Crystal record: AlIn2Ga2P5 (I-4m2)

This crystal was built from In3Ga2P5 (I-4m2; itself made from InP by substitution) by replacing 33.3% of the In by Al in an ordered pattern.

How was it computed?
The DFT code relaxed the cell in PBE, with the DFT code's soft PAW datasets, plane waves to 420 eV, Gaussian smearing of 0.02 eV. That geometry also served for the hybrid HSE06. A copy was also relaxed with the machine-learned potential PET-OMAD-S.

Computing times, on virtual CPUs of a shared Intel Xeon (Granite Rapids) server
Method | k-points | One run
PBE | 7×7×7 | 2.8 min on 1 CPU
r2SCAN+rVV10 | 7×7×7 | 67 s on 1 CPU
HSE06 | 4×4×4 | 5 min on 2 CPUs
PET-OMAD-S | n/a | under 1 s on 1 CPU
One run is the wall time to compute the 10-atom cell from scratch, at fixed geometry with those k-points, plus any analysis of its bands, orbitals and charges, which differs between methods.

The formation energy's elemental references include orthorhombic P.

Where are the atoms?
data_AlIn2Ga2P5
_symmetry_space_group_name_H-M 'I-4m2'
_symmetry_Int_Tables_number 119
_cell_length_a 4.014
_cell_length_b 4.014
_cell_length_c 28.552
_cell_angle_alpha 90
_cell_angle_beta 90
_cell_angle_gamma 90
loop_
_atom_site_label
_atom_site_fract_x
_atom_site_fract_y
_atom_site_fract_z
P1 0.5 0 0.1403
P2 0 0.5 0.25
P3 0 0.5 0.0464
Ga1 0 0 0.4063
Al1 0 0 0
In1 0 0 0.1954

What does the calculation predict?
Property | Method and value
Band gap (eV) | PBE gives 1.05, HSE06 gives 1.87
Formation energy (eV/atom) | PBE gives −0.373, PET-OMAD-S gives −0.335
Volume per atom (Å³) | PBE gives 23.00, PET-OMAD-S gives 22.21
Bulk modulus (GPa) | PBE gives 70, PET-OMAD-S gives 73
Harmonic-mean electron mass (m_e) | PBE gives 0.099

In PBE the gap is direct; the valence edge is mainly P p; the conduction edge is mainly P s and Ga s. r2SCAN+rVV10 in a DFT program disagrees on the harmonic-mean electron mass, giving 0.375 m_e.

What is known of its stability?
At 0 K, PBE finds no imaginary vibration at the zone centre. Its PBE energy of mixing from In3Ga2P5 and Al3Ga2P5 in the I-4m2 structure is +8 meV/atom.